Relaxed structures: Ga6P5Sb

One point defect at a time was put into Ga6P5Sb: Ga-on-P antisite (site 1 of 5); Ga vacancy (site 5 of 6); Sb vacancy. The perfect cell has 48 atoms. Its lattice was held, and the atoms relaxed.

A neutral Ga-on-P antisite (site 1 of 5) in Ga6P5Sb (P3m1), 48-atom cell, relaxed in r2SCAN:
{"group": "P3m1", "cell": {"a": 7.841, "c": 19.443}, "sites": [["Ga", "1a", 0, 0, 0.1811], ["Ga", "1a", 0, 0, 0.3004], ["Ga", "1a", 0, 0, 0.5019], ["Ga", "1a", 0, 0, 0.8255], ["Ga", "1c", "2/3", "1/3", 0.3409], ["Ga", "1c", "2/3", "1/3", 0.6645], ["Ga", "1c", "2/3", "1/3", 0.9863], ["Ga", "3d", 0.002, 0.501, 0.1828], ["Ga", "3d", 0.1663, 0.3326, 0.664], ["Ga", "3d", 0.1671, 0.3341, 0.3434], ["Ga", "3d", 0.168, 0.3359, 0.9848], ["Ga", "3d", 0.5002, 0.0003, 0.5041], ["Ga", "3d", 0.5002, 0.0004, 0.8245], ["P", "1a", 0, 0, 0.6244], ["P", "1a", 0, 0, 0.9478], ["P", "1c", "2/3", "1/3", 0.4634], ["P", "1c", "2/3", "1/3", 0.786], ["P", "3d", 0.0018, 0.5009, 0.3023], ["P", "3d", 0.1664, 0.3329, 0.786], ["P", "3d", 0.1685, 0.3369, 0.4649], ["P", "3d", 0.5003, 0.0007, 0.6257], ["P", "3d", 0.5006, 0.0011, 0.9464], ["Sb", "1c", "2/3", "1/3", 0.1231], ["Sb", "3d", 0.1672, 0.3345, 0.12]]}

A neutral Ga-on-P antisite (site 1 of 5) in Ga6P5Sb (P3m1), 48-atom cell, relaxed in PBEsol:
{"group": "P3m1", "cell": {"a": 7.821, "c": 19.371}, "sites": [["Ga", "1a", 0, 0, 0.1818], ["Ga", "1a", 0, 0, 0.3015], ["Ga", "1a", 0, 0, 0.5016], ["Ga", "1a", 0, 0, 0.8255], ["Ga", "1c", "2/3", "1/3", 0.341], ["Ga", "1c", "2/3", "1/3", 0.6644], ["Ga", "1c", "2/3", "1/3", 0.986], ["Ga", "3d", 0.0021, 0.501, 0.1831], ["Ga", "3d", 0.1662, 0.3324, 0.6638], ["Ga", "3d", 0.167, 0.3341, 0.3434], ["Ga", "3d", 0.1681, 0.3362, 0.9844], ["Ga", "3d", 0.5002, 0.0004, 0.5041], ["Ga", "3d", 0.5002, 0.0004, 0.8242], ["P", "1a", 0, 0, 0.6242], ["P", "1a", 0, 0, 0.9479], ["P", "1c", "2/3", "1/3", 0.4635], ["P", "1c", "2/3", "1/3", 0.7859], ["P", "3d", 0.002, 0.501, 0.3028], ["P", "3d", 0.1664, 0.3328, 0.786], ["P", "3d", 0.1685, 0.3371, 0.465], ["P", "3d", 0.5003, 0.0007, 0.6259], ["P", "3d", 0.5006, 0.0013, 0.9462], ["Sb", "1c", "2/3", "1/3", 0.1228], ["Sb", "3d", 0.1672, 0.3344, 0.1196]]}

A neutral Ga-on-P antisite (site 1 of 5) in Ga6P5Sb (P3m1), 48-atom cell, relaxed in r2SCAN+rVV10:
{"group": "P3m1", "cell": {"a": 7.815, "c": 19.386}, "sites": [["Ga", "1a", 0, 0, 0.1811], ["Ga", "1a", 0, 0, 0.3005], ["Ga", "1a", 0, 0, 0.5019], ["Ga", "1a", 0, 0, 0.8256], ["Ga", "1c", "2/3", "1/3", 0.3409], ["Ga", "1c", "2/3", "1/3", 0.6645], ["Ga", "1c", "2/3", "1/3", 0.9864], ["Ga", "3d", 0.002, 0.501, 0.1829], ["Ga", "3d", 0.1663, 0.3325, 0.664], ["Ga", "3d", 0.1669, 0.3339, 0.3434], ["Ga", "3d", 0.168, 0.336, 0.9848], ["Ga", "3d", 0.5002, 0.0004, 0.504], ["Ga", "3d", 0.5002, 0.0004, 0.8245], ["P", "1a", 0, 0, 0.6243], ["P", "1a", 0, 0, 0.9479], ["P", "1c", "2/3", "1/3", 0.4633], ["P", "1c", "2/3", "1/3", 0.786], ["P", "3d", 0.0019, 0.5009, 0.3023], ["P", "3d", 0.1664, 0.3329, 0.786], ["P", "3d", 0.1684, 0.3369, 0.4649], ["P", "3d", 0.5003, 0.0007, 0.6257], ["P", "3d", 0.5006, 0.0012, 0.9465], ["Sb", "1c", "2/3", "1/3", 0.123], ["Sb", "3d", 0.1673, 0.3346, 0.1198]]}

A neutral Ga vacancy (site 5 of 6) in Ga6P5Sb (P3m1), 48-atom cell, spin-polarized, relaxed in r2SCAN:
{"group": "P3m1", "cell": {"a": 7.841, "c": 19.443}, "sites": [["Ga", "1a", 0, 0, 0.1837], ["Ga", "1a", 0, 0, 0.5056], ["Ga", "1c", "2/3", "1/3", 0.3434], ["Ga", "1c", "2/3", "1/3", 0.6653], ["Ga", "1c", "2/3", "1/3", 0.9806], ["Ga", "3d", 0.0007, 0.5003, 0.1838], ["Ga", "3d", 0.0046, 0.5023, 0.8231], ["Ga", "3d", 0.1602, 0.3204, 0.9803], ["Ga", "3d", 0.1666, 0.3331, 0.3437], ["Ga", "3d", 0.1677, 0.3354, 0.6672], ["Ga", "3d", 0.5002, 0.0005, 0.5047], ["P", "1a", 0, 0, 0.3032], ["P", "1a", 0, 0, 0.6264], ["P", "1a", 0, 0, 0.9364], ["P", "1c", "2/3", "1/3", 0.4641], ["P", "1c", "2/3", "1/3", 0.7869], ["P", "3d", 0.0021, 0.501, 0.9469], ["P", "3d", 0.1639, 0.3277, 0.7869], ["P", "3d", 0.1666, 0.3331, 0.4646], ["P", "3d", 0.5, 0, 0.3033], ["P", "3d", 0.5002, 0.0003, 0.6254], ["Sb", "1c", "2/3", "1/3", 0.1205], ["Sb", "3d", 0.1668, 0.3336, 0.1203]]}

A neutral Ga vacancy (site 5 of 6) in Ga6P5Sb (P3m1), 48-atom cell, spin-polarized, relaxed in PBEsol:
{"group": "P3m1", "cell": {"a": 7.821, "c": 19.371}, "sites": [["Ga", "1a", 0, 0, 0.1843], ["Ga", "1a", 0, 0, 0.5059], ["Ga", "1c", "2/3", "1/3", 0.3438], ["Ga", "1c", "2/3", "1/3", 0.6659], ["Ga", "1c", "2/3", "1/3", 0.9791], ["Ga", "3d", 0.0009, 0.5004, 0.1838], ["Ga", "3d", 0.0068, 0.5034, 0.822], ["Ga", "3d", 0.1593, 0.3187, 0.9787], ["Ga", "3d", 0.1667, 0.3335, 0.3441], ["Ga", "3d", 0.1672, 0.3345, 0.6684], ["Ga", "3d", 0.5002, 0.0004, 0.5054], ["P", "1a", 0, 0, 0.3039], ["P", "1a", 0, 0, 0.6267], ["P", "1a", 0, 0, 0.9313], ["P", "1c", "2/3", "1/3", 0.4648], ["P", "1c", "2/3", "1/3", 0.7875], ["P", "3d", 0.0002, 0.5001, 0.6265], ["P", "3d", 0.0026, 0.5013, 0.9463], ["P", "3d", 0.1594, 0.3188, 0.7886], ["P", "3d", 0.1667, 0.3333, 0.4652], ["P", "3d", 0.5, 0, 0.3036], ["Sb", "1c", "2/3", "1/3", 0.1193], ["Sb", "3d", 0.1664, 0.3327, 0.119]]}

A neutral Ga vacancy (site 5 of 6) in Ga6P5Sb (P3m1), 48-atom cell, spin-polarized, relaxed in r2SCAN+rVV10:
{"group": "P3m1", "cell": {"a": 7.815, "c": 19.386}, "sites": [["Ga", "1a", 0, 0, 0.1838], ["Ga", "1a", 0, 0, 0.5056], ["Ga", "1c", "2/3", "1/3", 0.3434], ["Ga", "1c", "2/3", "1/3", 0.6655], ["Ga", "1c", "2/3", "1/3", 0.9804], ["Ga", "3d", 0.0007, 0.5003, 0.1837], ["Ga", "3d", 0.0051, 0.5025, 0.823], ["Ga", "3d", 0.16, 0.3199, 0.9801], ["Ga", "3d", 0.1666, 0.3332, 0.3437], ["Ga", "3d", 0.1675, 0.335, 0.6676], ["Ga", "3d", 0.5002, 0.0004, 0.5048], ["P", "1a", 0, 0, 0.3033], ["P", "1a", 0, 0, 0.6263], ["P", "1a", 0, 0, 0.9352], ["P", "1c", "2/3", "1/3", 0.4642], ["P", "1c", "2/3", "1/3", 0.7871], ["P", "3d", 0.0023, 0.5011, 0.9469], ["P", "3d", 0.1623, 0.3246, 0.7874], ["P", "3d", 0.1666, 0.3332, 0.4646], ["P", "3d", 0.5, 0, 0.3032], ["P", "3d", 0.5001, 0.0001, 0.6257], ["Sb", "1c", "2/3", "1/3", 0.1201], ["Sb", "3d", 0.1667, 0.3334, 0.1199]]}

A neutral Sb vacancy in Ga6P5Sb (P3m1), 48-atom cell, spin-polarized, relaxed in r2SCAN:
{"group": "P3m1", "cell": {"a": 7.841, "c": 19.443}, "sites": [["Ga", "1a", 0, 0, 0.3446], ["Ga", "1a", 0, 0, 0.6638], ["Ga", "1a", 0, 0, 0.966], ["Ga", "1b", "1/3", "2/3", 0.1797], ["Ga", "1b", "1/3", "2/3", 0.5008], ["Ga", "1b", "1/3", "2/3", 0.8279], ["Ga", "3d", 0.0003, 0.5001, 0.6643], ["Ga", "3d", 0.0071, 0.5035, 0.9945], ["Ga", "3d", 0.2401, 0.12, 0.1761], ["Ga", "3d", 0.335, 0.1675, 0.8267], ["Ga", "3d", 0.3351, 0.1676, 0.502], ["Ga", "3d", 0.5016, 0.0032, 0.3374], ["P", "1a", 0, 0, 0.4657], ["P", "1a", 0, 0, 0.7873], ["P", "1b", "1/3", "2/3", 0.3002], ["P", "1b", "1/3", "2/3", 0.6243], ["P", "1b", "1/3", "2/3", 0.95], ["P", "3d", 0.0009, 0.5005, 0.7873], ["P", "3d", 0.3268, 0.1634, 0.2986], ["P", "3d", 0.3343, 0.1671, 0.625], ["P", "3d", 0.3403, 0.1701, 0.9506], ["P", "3d", 0.5002, 0.0004, 0.4613], ["Sb", "3d", 0.511, 0.022, 0.1293]]}

A neutral Sb vacancy in Ga6P5Sb (P3m1), 48-atom cell, spin-polarized, relaxed in PBEsol (doubtful):
{"group": "P3m1", "cell": {"a": 7.821, "c": 19.371}, "sites": [["Ga", "1a", 0, 0, 0.3445], ["Ga", "1a", 0, 0, 0.6637], ["Ga", "1a", 0, 0, 0.9665], ["Ga", "1b", "1/3", "2/3", 0.1797], ["Ga", "1b", "1/3", "2/3", 0.5004], ["Ga", "1b", "1/3", "2/3", 0.8283], ["Ga", "3d", 0.0004, 0.5002, 0.6643], ["Ga", "3d", 0.0062, 0.5031, 0.9949], ["Ga", "3d", 0.2312, 0.1156, 0.1754], ["Ga", "3d", 0.3347, 0.1674, 0.8268], ["Ga", "3d", 0.3354, 0.1677, 0.5019], ["Ga", "3d", 0.5021, 0.0042, 0.337], ["P", "1a", 0, 0, 0.4659], ["P", "1a", 0, 0, 0.7874], ["P", "1b", "1/3", "2/3", 0.3004], ["P", "1b", "1/3", "2/3", 0.6242], ["P", "1b", "1/3", "2/3", 0.9509], ["P", "3d", 0.0012, 0.5006, 0.7876], ["P", "3d", 0.3264, 0.1632, 0.2978], ["P", "3d", 0.3344, 0.1672, 0.625], ["P", "3d", 0.341, 0.1705, 0.9508], ["P", "3d", 0.5002, 0.0005, 0.461], ["Sb", "3d", 0.5147, 0.0295, 0.1301]]}

A neutral Sb vacancy in Ga6P5Sb (P3m1), 48-atom cell, spin-polarized, relaxed in r2SCAN+rVV10:
{"group": "P3m1", "cell": {"a": 7.815, "c": 19.386}, "sites": [["Ga", "1a", 0, 0, 0.3445], ["Ga", "1a", 0, 0, 0.6639], ["Ga", "1a", 0, 0, 0.9676], ["Ga", "1b", "1/3", "2/3", 0.1796], ["Ga", "1b", "1/3", "2/3", 0.5006], ["Ga", "1b", "1/3", "2/3", 0.828], ["Ga", "3d", 0.0003, 0.5001, 0.6644], ["Ga", "3d", 0.007, 0.5035, 0.9947], ["Ga", "3d", 0.2391, 0.1195, 0.1754], ["Ga", "3d", 0.3347, 0.1673, 0.827], ["Ga", "3d", 0.3353, 0.1676, 0.502], ["Ga", "3d", 0.5017, 0.0034, 0.3371], ["P", "1a", 0, 0, 0.4656], ["P", "1a", 0, 0, 0.7874], ["P", "1b", "1/3", "2/3", 0.3002], ["P", "1b", "1/3", "2/3", 0.6242], ["P", "1b", "1/3", "2/3", 0.9502], ["P", "3d", 0.0008, 0.5004, 0.7875], ["P", "3d", 0.3266, 0.1633, 0.298], ["P", "3d", 0.3343, 0.1671, 0.625], ["P", "3d", 0.3403, 0.1702, 0.951], ["P", "3d", 0.5002, 0.0005, 0.461], ["Sb", "3d", 0.5113, 0.0225, 0.1295]]}
